Relaxed structures: RbMgRhCl6

In RbMgRhCl6, one Cl atom in 18 was replaced by F or Br. All runs used one cell of 27 atoms, in which the atoms and the lattice relaxed.

RbMgRhCl6 (P312), relaxed in PBEsol:
{"group": "P312", "cell": {"a": 6.24, "c": 7.371}, "sites": [["Cl", "6l", 0.3721, 0.0194, 0.3171], ["Mg", "1d", "1/3", "2/3", 0.5], ["Rb", "1a", 0, 0, 0], ["Rh", "1f", "2/3", "1/3", 0.5]]}

RbMgRhCl6 (P312), relaxed in r2SCAN+rVV10:
{"group": "P312", "cell": {"a": 6.235, "c": 7.348}, "sites": [["Cl", "6l", 0.3695, 0.0167, 0.3147], ["Mg", "1d", "1/3", "2/3", 0.5], ["Rb", "1a", 0, 0, 0], ["Rh", "1f", "2/3", "1/3", 0.5]]}

F substituting for Cl in RbMgRhCl6 (P312), 1 in 18, relaxed in HSE06:
27
Lattice="6.2371 0.0229 7.2965 -3.2319 5.3681 7.41 -3.2522 -5.3575 7.3935" pbc="T T T"
Cl -2.153 3.396 5.031
Cl 4.057 0.154 5.15
Rb -0.215 -0.006 7.401
Cl -1.302 -2.27 9.582
Cl 2.097 0.136 9.637
Cl -1.403 2.094 9.645
Cl 1.736 -3.571 9.688
Cl -4.077 0.107 9.66
Cl 1.924 3.462 9.658
Mg 2.981 -1.797 10.953
Rh -3.289 1.841 11.025
Rh 2.974 1.839 10.985
Rh -0.138 -3.659 11.091
Mg -3.321 -1.831 11.053
Mg -0.148 3.778 11.064
Cl 0.838 -1.931 12.244
Cl -2.372 0.114 12.326
Cl 3.806 0.11 12.329
Cl 1.07 1.97 12.333
Cl -2.055 -3.502 12.431
Cl -5.195 1.86 12.396
Cl -2.27 3.446 12.391
Rb -0.103 0.03 14.682
Rb -5.772 0.042 15.236
Cl 1.624 -3.446 17.004
Cl 1.823 3.428 16.993
F -4.044 0.023 17.526

F substituting for Cl in RbMgRhCl6 (P312), 1 in 18, relaxed in PBEsol:
27
Lattice="6.1719 0.0176 7.2109 -3.195 5.3032 7.3166 -3.2136 -5.3003 7.3065" pbc="T T T"
Cl -2.139 3.37 4.986
Cl 4.033 0.154 5.102
Rb -0.217 -0.013 7.317
Cl -1.283 -2.246 9.452
Cl -4.035 0.099 9.527
Cl 2.068 0.129 9.506
Cl -1.374 2.059 9.515
Cl 1.915 3.428 9.532
Cl 1.723 -3.549 9.557
Mg 2.956 -1.788 10.82
Mg -3.28 -1.817 10.926
Rh -3.247 1.815 10.889
Rh 2.945 1.81 10.856
Mg -0.14 3.726 10.937
Rh -0.135 -3.62 10.958
Cl 0.825 -1.898 12.105
Cl -2.322 0.11 12.188
Cl 3.782 0.101 12.196
Cl 1.054 1.925 12.201
Cl -2.031 -3.479 12.302
Cl -5.14 1.813 12.256
Cl -2.25 3.416 12.254
Rb -0.098 0.016 14.51
Rb -5.702 0.039 15.049
Cl 1.616 -3.427 16.787
Cl 1.817 3.388 16.768
F -4.018 0.012 17.284

F substituting for Cl in RbMgRhCl6 (P312), 1 in 18, relaxed in r2SCAN:
27
Lattice="6.2106 0.0218 7.2731 -3.2168 5.3398 7.3843 -3.2374 -5.3318 7.3696" pbc="T T T"
Cl -2.143 3.396 5.027
Cl 4.059 0.142 5.157
Rb -0.233 -0.01 7.379
Cl -1.298 -2.254 9.539
Cl 1.74 -3.567 9.644
Cl -4.065 0.094 9.609
Cl 2.071 0.125 9.586
Cl -1.381 2.092 9.594
Cl 1.911 3.466 9.616
Mg 2.968 -1.792 10.91
Rh 2.959 1.827 10.945
Mg -3.305 -1.827 11.017
Rh -3.274 1.835 10.982
Mg -0.144 3.753 11.04
Rh -0.134 -3.642 11.066
Cl 0.843 -1.903 12.22
Cl -2.343 0.105 12.291
Cl 3.806 0.096 12.293
Cl 1.049 1.943 12.305
Cl -2.059 -3.492 12.413
Cl -5.189 1.838 12.364
Cl -2.262 3.451 12.361
Rb -0.106 0.024 14.636
Rb -5.708 0.038 15.184
Cl 1.629 -3.439 16.928
Cl 1.809 3.426 16.913
F -4.036 0.012 17.467

F substituting for Cl in RbMgRhCl6 (P312), 1 in 18, relaxed in r2SCAN+rVV10:
27
Lattice="6.1705 0.0264 7.1487 -3.1919 5.3053 7.2578 -3.2162 -5.2949 7.2399" pbc="T T T"
Cl -2.132 3.38 4.957
Cl 4.047 0.144 5.122
Rb -0.263 -0.013 7.263
Cl -1.287 -2.244 9.358
Cl -4.015 0.091 9.403
Cl 2.054 0.129 9.383
Cl -1.357 2.096 9.408
Cl 1.891 3.458 9.432
Cl 1.726 -3.549 9.457
Mg 2.949 -1.776 10.705
Rh 2.941 1.819 10.746
Mg -3.282 -1.819 10.826
Rh -3.249 1.828 10.784
Rh -0.13 -3.615 10.893
Mg -0.136 3.732 10.876
Cl 0.848 -1.873 12.031
Cl -2.323 0.107 12.097
Cl 3.795 0.095 12.084
Cl 1.044 1.923 12.117
Cl -2.046 -3.459 12.244
Cl -5.164 1.817 12.156
Cl -2.254 3.438 12.177
Rb -0.108 0.026 14.387
Rb -5.641 0.038 14.908
Cl 1.622 -3.409 16.594
Cl 1.8 3.413 16.577
F -4.017 0.016 17.175

Br substituting for Cl in RbMgRhCl6 (P312), 1 in 18, relaxed in HSE06:
27
Lattice="6.3913 -0.0039 7.5375 -3.0823 5.5051 7.4378 -3.0763 -5.5027 7.4386" pbc="T T T"
Cl -1.883 -3.538 5.088
Cl 4.011 0.096 5.061
Cl -2.064 3.433 5.079
Rb 0.114 0.004 7.461
Rb 6.185 -0.011 7.46
Cl -3.906 0.109 9.841
Cl 2.062 -3.495 9.874
Cl -0.905 -1.985 9.882
Cl 2.46 0.102 9.894
Cl -1.112 1.907 9.862
Cl 2.238 3.409 9.89
Rh 0.125 -3.634 11.186
Mg -3.035 -1.813 11.185
Rh -3.043 1.822 11.192
Mg 0.126 3.609 11.204
Mg 3.293 -1.824 11.269
Rh 3.294 1.823 11.255
Cl -1.804 -3.539 12.515
Cl -1.977 3.422 12.537
Cl 1.192 -2.079 12.608
Cl -2.212 0.107 12.561
Cl 4.143 0.109 12.616
Cl 1.363 1.941 12.587
Rb 0.123 -0.004 14.96
Br -3.829 0.123 17.115
Cl 2.142 -3.543 17.365
Cl 2.315 3.426 17.37

Br substituting for Cl in RbMgRhCl6 (P312), 1 in 18, relaxed in PBEsol:
27
Lattice="6.3172 -0.0026 7.4529 -3.0441 5.4434 7.3532 -3.0384 -5.4388 7.3522" pbc="T T T"
Cl -1.868 -3.509 5.044
Cl 3.977 0.097 5.018
Cl -2.046 3.406 5.035
Rb 0.117 0.006 7.376
Rb 6.111 -0.013 7.376
Cl 2.049 -3.465 9.747
Cl -3.874 0.111 9.713
Cl -1.091 1.872 9.736
Cl -4.016 3.405 9.706
Cl -0.881 -1.945 9.756
Cl 2.42 0.103 9.767
Cl 2.223 3.384 9.763
Rh 0.126 -3.591 11.058
Mg -2.997 -1.789 11.055
Mg 3.256 -1.799 11.142
Rh -3.006 1.802 11.065
Rh 3.258 1.804 11.127
Mg 0.126 3.57 11.076
Cl -1.788 -3.509 12.384
Cl -2.172 0.108 12.434
Cl -1.96 3.396 12.408
Cl 1.171 -2.043 12.48
Cl 4.112 0.111 12.488
Cl 1.343 1.908 12.458
Rb 0.122 0 14.789
Br -3.792 0.122 16.904
Cl 2.131 -3.515 17.153

Br substituting for Cl in RbMgRhCl6 (P312), 1 in 18, relaxed in r2SCAN:
27
Lattice="6.3611 -0.0029 7.5348 -3.0607 5.4809 7.43 -3.0547 -5.4764 7.4292" pbc="T T T"
Cl -1.888 -3.531 5.097
Cl 4.007 0.085 5.063
Cl -2.051 3.438 5.086
Rb 0.127 0.006 7.456
Rb 6.139 -0.013 7.461
Cl -3.896 0.1 9.82
Cl -1.082 1.888 9.843
Cl 2.08 -3.482 9.855
Cl -0.892 -1.952 9.86
Cl 2.441 0.092 9.878
Cl 2.235 3.411 9.87
Rh 0.131 -3.616 11.17
Mg -3.012 -1.801 11.174
Rh -3.02 1.813 11.183
Rh 3.284 1.817 11.249
Mg 0.131 3.595 11.19
Mg 3.282 -1.813 11.266
Cl -1.806 -3.533 12.508
Cl -1.959 3.427 12.535
Cl 1.189 -2.051 12.609
Cl -2.177 0.097 12.562
Cl 4.144 0.101 12.623
Cl 1.344 1.927 12.588
Rb 0.13 0 14.948
Br -3.806 0.115 17.074
Cl 2.163 -3.532 17.342
Cl 2.315 3.431 17.349

Br substituting for Cl in RbMgRhCl6 (P312), 1 in 18, relaxed in r2SCAN+rVV10:
27
Lattice="6.3139 -0.0029 7.4249 -3.0355 5.4443 7.3195 -3.0291 -5.4392 7.3184" pbc="T T T"
Cl 3.982 0.08 4.996
Cl -2.035 3.422 5.037
Cl -1.879 -3.512 5.052
Rb 0.143 0.008 7.346
Rb 6.075 -0.019 7.356
Cl 2.078 -3.454 9.685
Cl -0.883 -1.927 9.69
Cl -3.878 0.097 9.656
Cl 2.422 0.088 9.715
Cl -1.068 1.868 9.675
Cl 2.225 3.39 9.701
Rh 0.133 -3.591 10.995
Mg -2.986 -1.785 11.009
Rh -2.995 1.799 11.021
Mg 0.131 3.572 11.014
Mg 3.261 -1.799 11.11
Rh 3.263 1.805 11.088
Cl -1.797 -3.518 12.333
Cl 1.177 -2.035 12.444
Cl -2.15 0.093 12.401
Cl 1.327 1.915 12.423
Cl -1.94 3.41 12.368
Cl 4.119 0.099 12.47
Rb 0.135 0.002 14.727
Br -3.769 0.114 16.779
Cl 2.161 -3.513 17.07
Cl 2.303 3.415 17.079
